Orthorhombic Ba3Pd2Cd2 from first principles

Ba3Pd2Cd2 was built from Ba3Pd2Zn2 (Immm) by replacing Zn by Cd.

How was it computed?
VASP relaxed the cell in r2SCAN, with PBE PAW potentials (Pd, Cd, Ba_sv_GW), a 520 eV cutoff, Gaussian smearing of 0.1 eV. A copy was also relaxed with PBEsol (VASP) and the machine-learned potential PET-OMat-S.

Computing times, on virtual CPUs of a shared Intel Xeon server
Method | k-points | One run
r2SCAN (VASP) | 9×9×9 | not given
r2SCAN (GPAW) | 9×9×9 | 55 min on 8 CPUs
PBEsol (VASP) | 9×9×9 | not given
MS-PBEl (VASP) | 9×9×9 | not given
PET-OMat-S | n/a | under 1 s on 1 CPU
One run is the wall time to compute the 7-atom cell from scratch, at fixed geometry with those k-points, plus any analysis of its bands, orbitals and charges, which differs between methods.

The density of states is a broadened average over interpolated bands, and can be 20% or more from the value at the Fermi level itself.

What does the calculation predict?
Method | Formation energy (eV/atom) | Volume per atom (Å³) | Bulk modulus (GPa) | Density of states at E_F (states/eV per atom)
r2SCAN | −0.464 | 32.51 | n/a | 0.53
PBEsol | −0.401 | 30.72 | n/a | 0.53
PET-OMat-S | −0.440 | 33.64 | 27 | n/a

It has no band gap in r2SCAN.

What is known of its stability?
At 0 K, PET-OMat-S finds no imaginary vibration in a supercell of 28 atoms.

Where are the atoms?
The crystal is orthorhombic (Immm). Its primitive cell in POSCAR format:
Ba3Pd2Cd2
1.0
-4.5677 0 0
0 4.7057 0
2.2838 -2.3528 -10.5861
Cd Pd Ba
2 2 3
Direct
0.5703 0.5703 0.1406
0.4297 0.4297 0.8594
0.1459 0.6459 0.2917
0.8541 0.3541 0.7083
0 0 0
0.3116 0.8116 0.6231
0.6884 0.1884 0.3769